Sc4AuNi2Zn (R-3m)

This crystal was derived from Sc4RhNi2Zn (R-3m) by replacing Rh by Au.

Method
Structure relaxed by r2SCAN in our DFT code. Relaxed separately: the hybrid HSE06 (our DFT code) and PBEsol (our DFT code).

Computing times, on virtual CPUs of a shared AMD EPYC server
Method | k-points | One run
r2SCAN (our DFT code) | 9×9×9 | 86 s on 1 CPU
r2SCAN (GPAW) | 9×9×9 | not given
PBEsol (our DFT code) | 9×9×9 | 55 s on 1 CPU
r2SCAN-L (VASP) | 9×9×9 | not given
r2SCAN+rVV10 (our DFT code) | 9×9×9 | 49 s on 1 CPU
HSE06 (our DFT code) | 7×7×7 | 50 s on 8 CPUs
One run is the wall time to compute the 8-atom cell from scratch, at fixed geometry with those k-points, plus any analysis of its bands, orbitals and charges, which differs between methods.

The properties listed below are for a state with no moment on Ni. HSE06 tends to make a metal's bands too wide and its moments too large, so a GGA is often nearer to measurement. The density of states is a broadened average over interpolated bands, and can be 20% or more from the value at the Fermi level itself.

Properties
Formation energy (eV/atom): r2SCAN gives −0.537, HSE06 gives −0.529, PBEsol gives −0.523
Volume per atom (Å³): r2SCAN gives 17.32, HSE06 gives 17.52, PBEsol gives 16.90
Bulk modulus (GPa): PBEsol gives 108
Density of states at E_F (states/eV per atom): r2SCAN gives 0.71, HSE06 gives 0.59, PBEsol gives 0.77
Shear modulus (GPa): PBEsol gives 37

It has no band gap in r2SCAN. It has none in HSE06 either. The machine-learned potential SevenNet-0 disagrees on the shear modulus, giving 16 GPa.

Stability
At 0 K, PBEsol finds no imaginary vibration at the zone centre, though the machine-learned potential SevenNet-0 finds it unstable, with imaginary vibration in a supercell of 64 atoms (down to 29i cm⁻¹).

Structure
The crystal is trigonal (R-3m). Its primitive cell in JSON:
{"lattice_angstrom": [[-2.2992, 3.9823, 0.0], [2.2992, 3.9823, 0.0], [-2.2992, -1.3274, -7.5661]], "species": ["Sc", "Sc", "Sc", "Sc", "Ni", "Ni", "Zn", "Au"], "fractional": [[0.1258, 0.7483, 0.6225], [0.8742, 0.2517, 0.3775], [0.3764, 0.2471, 0.8707], [0.6236, 0.7529, 0.1293], [0.2453, 0.5095, 0.2642], [0.7547, 0.4905, 0.7358], [0.5, 0.0, 0.5], [0.0, 0.0, 0.0]]}